Relaxed structures: CdHg2ZnTe4

In CdHg2ZnTe4, every Cd atom was replaced by Mg, Sn or Pb. Each began in the structure of CdHg2ZnTe4, and the atoms and the lattice relaxed within its symmetry.

CdHg2ZnTe4 (P-4m2), relaxed in LDA (our DFT code):
{"group": "P-4m2", "cell": {"a": 4.463, "c": 12.672}, "sites": [["Cd", "1c", 0.5, 0.5, 0.5], ["Hg", "2e", 0, 0, 0.2405], ["Te", "2g", 0, 0.5, 0.1098], ["Te", "2g", 0, 0.5, 0.629], ["Zn", "1b", 0.5, 0.5, 0]]}

CdHg2ZnTe4 (P-4m2), relaxed in MS-B86bl (VASP):
{"group": "P-4m2", "cell": {"a": 4.555, "c": 12.983}, "sites": [["Cd", "1c", 0.5, 0.5, 0.5], ["Hg", "2e", 0, 0, 0.2406], ["Te", "2g", 0, 0.5, 0.111], ["Te", "2g", 0, 0.5, 0.6301], ["Zn", "1b", 0.5, 0.5, 0]]}

CdHg2ZnTe4 (P-4m2), relaxed in HISS+SOC (our DFT code):
{"group": "P-4m2", "cell": {"a": 4.524, "c": 12.845}, "sites": [["Cd", "1c", 0.5, 0.5, 0.5], ["Hg", "2e", 0, 0, 0.2409], ["Te", "2g", 0, 0.5, 0.1118], ["Te", "2g", 0, 0.5, 0.6302], ["Zn", "1b", 0.5, 0.5, 0]]}

CdHg2ZnTe4 (P-4m2), relaxed in PBEsol+D3(BJ) (SIESTA):
{"group": "P-4m2", "cell": {"a": 4.487, "c": 12.744}, "sites": [["Cd", "1c", 0.5, 0.5, 0.5], ["Hg", "2e", 0, 0, 0.2416], ["Te", "2g", 0, 0.5, 0.1109], ["Te", "2g", 0, 0.5, 0.6287], ["Zn", "1b", 0.5, 0.5, 0]]}

MgHg2ZnTe4 (P-4m2), relaxed in LDA (our DFT code):
{"group": "P-4m2", "cell": {"a": 4.462, "c": 12.598}, "sites": [["Hg", "2e", 0, 0, 0.2415], ["Mg", "1c", 0.5, 0.5, 0.5], ["Te", "2g", 0, 0.5, 0.1103], ["Te", "2g", 0, 0.5, 0.6269], ["Zn", "1b", 0.5, 0.5, 0]]}

MgHg2ZnTe4 (P-4m2), relaxed in MS-B86bl (VASP):
{"group": "P-4m2", "cell": {"a": 4.557, "c": 12.886}, "sites": [["Hg", "2e", 0, 0, 0.2419], ["Mg", "1c", 0.5, 0.5, 0.5], ["Te", "2g", 0, 0.5, 0.1116], ["Te", "2g", 0, 0.5, 0.6277], ["Zn", "1b", 0.5, 0.5, 0]]}

MgHg2ZnTe4 (P-4m2), relaxed in HISS+SOC (our DFT code):
{"group": "P-4m2", "cell": {"a": 4.516, "c": 12.772}, "sites": [["Hg", "2e", 0, 0, 0.2426], ["Mg", "1c", 0.5, 0.5, 0.5], ["Te", "2g", 0, 0.5, 0.1126], ["Te", "2g", 0, 0.5, 0.627], ["Zn", "1b", 0.5, 0.5, 0]]}

SnHg2ZnTe4 (P-4m2), unstable to distortion according to a learned potential, relaxed in LDA (our DFT code):
{"group": "P-4m2", "cell": {"a": 4.469, "c": 13.514}, "sites": [["Hg", "2e", 0, 0, 0.2251], ["Sn", "1c", 0.5, 0.5, 0.5], ["Te", "2g", 0, 0.5, 0.1024], ["Te", "2g", 0, 0.5, 0.6517], ["Zn", "1b", 0.5, 0.5, 0]]}

SnHg2ZnTe4 (P-4m2), unstable to distortion according to a learned potential, relaxed in MS-B86bl (VASP):
{"group": "P-4m2", "cell": {"a": 4.6, "c": 13.656}, "sites": [["Hg", "2e", 0, 0, 0.2256], ["Sn", "1c", 0.5, 0.5, 0.5], ["Te", "2g", 0, 0.5, 0.1038], ["Te", "2g", 0, 0.5, 0.6521], ["Zn", "1b", 0.5, 0.5, 0]]}

SnHg2ZnTe4 (P-4m2), unstable to distortion according to a learned potential, relaxed in HISS+SOC (our DFT code):
{"group": "P-4m2", "cell": {"a": 4.55, "c": 13.625}, "sites": [["Hg", "2e", 0, 0, 0.2254], ["Sn", "1c", 0.5, 0.5, 0.5], ["Te", "2g", 0, 0.5, 0.1045], ["Te", "2g", 0, 0.5, 0.6529], ["Zn", "1b", 0.5, 0.5, 0]]}

PbHg2ZnTe4 (P-4m2), unstable to distortion according to a learned potential, relaxed in LDA (our DFT code):
{"group": "P-4m2", "cell": {"a": 4.503, "c": 13.469}, "sites": [["Hg", "2e", 0, 0, 0.2233], ["Pb", "1c", 0.5, 0.5, 0.5], ["Te", "2g", 0, 0.5, 0.1016], ["Te", "2g", 0, 0.5, 0.6555], ["Zn", "1b", 0.5, 0.5, 0]]}

PbHg2ZnTe4 (P-4m2), unstable to distortion according to a learned potential, relaxed in MS-B86bl (VASP):
{"group": "P-4m2", "cell": {"a": 4.632, "c": 13.629}, "sites": [["Hg", "2e", 0, 0, 0.2239], ["Pb", "1c", 0.5, 0.5, 0.5], ["Te", "2g", 0, 0.5, 0.103], ["Te", "2g", 0, 0.5, 0.6555], ["Zn", "1b", 0.5, 0.5, 0]]}

PbHg2ZnTe4 (P-4m2), unstable to distortion according to a learned potential, relaxed in HISS+SOC (our DFT code):
{"group": "P-4m2", "cell": {"a": 4.568, "c": 13.638}, "sites": [["Hg", "2e", 0, 0, 0.224], ["Pb", "1c", 0.5, 0.5, 0.5], ["Te", "2g", 0, 0.5, 0.1038], ["Te", "2g", 0, 0.5, 0.6558], ["Zn", "1b", 0.5, 0.5, 0]]}

PbHg2ZnTe4 (P-4m2), unstable to distortion according to a learned potential, relaxed in PBEsol+D3(BJ) (SIESTA):
{"group": "P-4m2", "cell": {"a": 4.539, "c": 13.558}, "sites": [["Hg", "2e", 0, 0, 0.2235], ["Pb", "1c", 0.5, 0.5, 0.5], ["Te", "2g", 0, 0.5, 0.1023], ["Te", "2g", 0, 0.5, 0.6562], ["Zn", "1b", 0.5, 0.5, 0]]}

MgHg2ZnTe4 (P-4m2), held on the lattice of CdHg2ZnTe4, relaxed in LDA (our DFT code):
{"group": "P-4m2", "cell": {"a": 4.463, "c": 12.672}, "sites": [["Hg", "2e", 0, 0, 0.2415], ["Mg", "1c", 0.5, 0.5, 0.5], ["Te", "2g", 0, 0.5, 0.1103], ["Te", "2g", 0, 0.5, 0.6271], ["Zn", "1b", 0.5, 0.5, 0]]}

MgHg2ZnTe4 (P-4m2), held on the lattice of CdHg2ZnTe4, relaxed in MS-B86bl (VASP):
{"group": "P-4m2", "cell": {"a": 4.555, "c": 12.981}, "sites": [["Hg", "2e", 0, 0, 0.2419], ["Mg", "1c", 0.5, 0.5, 0.5], ["Te", "2g", 0, 0.5, 0.1117], ["Te", "2g", 0, 0.5, 0.6278], ["Zn", "1b", 0.5, 0.5, 0]]}

MgHg2ZnTe4 (P-4m2), held on the lattice of CdHg2ZnTe4, relaxed in HISS+SOC (our DFT code):
{"group": "P-4m2", "cell": {"a": 4.524, "c": 12.844}, "sites": [["Hg", "2e", 0, 0, 0.2426], ["Mg", "1c", 0.5, 0.5, 0.5], ["Te", "2g", 0, 0.5, 0.1127], ["Te", "2g", 0, 0.5, 0.6272], ["Zn", "1b", 0.5, 0.5, 0]]}
